Relaxed structures: Ge

In pure Ge, one Ge atom in 32 (site 1 of 2) was replaced by C or Si. All runs used one cell of 32 atoms, in which the atoms and the lattice relaxed.

C substituting for Ge (site 1 of 2) in Ge (R-3), 1 in 32, relaxed in PBEsol (GPAW):
{"group": "R3", "cell": {"a": 9.697, "c": 23.437}, "sites": [["C", "3a", 0, 0, 0.829], ["Ge", "3a", 0, 0, 0.0709], ["Ge", "3a", 0, 0, 0.1781], ["Ge", "3a", 0, 0, 0.3215], ["Ge", "3a", 0, 0, 0.4291], ["Ge", "3a", 0, 0, 0.5694], ["Ge", "3a", 0, 0, 0.6778], ["Ge", "3a", 0, 0, 0.9183], ["Ge", "9b", 0.0062, 0.7451, 0.0607], ["Ge", "9b", 0.0311, 0.7639, 0.3073], ["Ge", "9b", 0.0345, 0.81, 0.8118], ["Ge", "9b", 0.0468, 0.7729, 0.5568], ["Ge", "9b", 0.0984, 0.4044, 0.6087], ["Ge", "9b", 0.0995, 0.3938, 0.359], ["Ge", "9b", 0.1016, 0.3987, 0.8572], ["Ge", "9b", 0.1171, 0.3919, 0.1071]]}

Si substituting for Ge (site 1 of 2) in Ge (R-3), 1 in 32, relaxed in PBEsol (GPAW):
{"group": "R3", "cell": {"a": 9.838, "c": 23.445}, "sites": [["Ge", "3a", 0, 0, 0.0715], ["Ge", "3a", 0, 0, 0.1792], ["Ge", "3a", 0, 0, 0.3212], ["Ge", "3a", 0, 0, 0.4291], ["Ge", "3a", 0, 0, 0.571], ["Ge", "3a", 0, 0, 0.6793], ["Ge", "3a", 0, 0, 0.9271], ["Ge", "9b", 0.0339, 0.7678, 0.0594], ["Ge", "9b", 0.0358, 0.7745, 0.809], ["Ge", "9b", 0.0363, 0.7696, 0.3088], ["Ge", "9b", 0.0386, 0.7708, 0.5588], ["Ge", "9b", 0.1033, 0.4005, 0.6078], ["Ge", "9b", 0.1033, 0.3989, 0.3577], ["Ge", "9b", 0.1038, 0.3992, 0.8575], ["Ge", "9b", 0.1051, 0.399, 0.1076], ["Si", "3a", 0, 0, 0.8215]]}
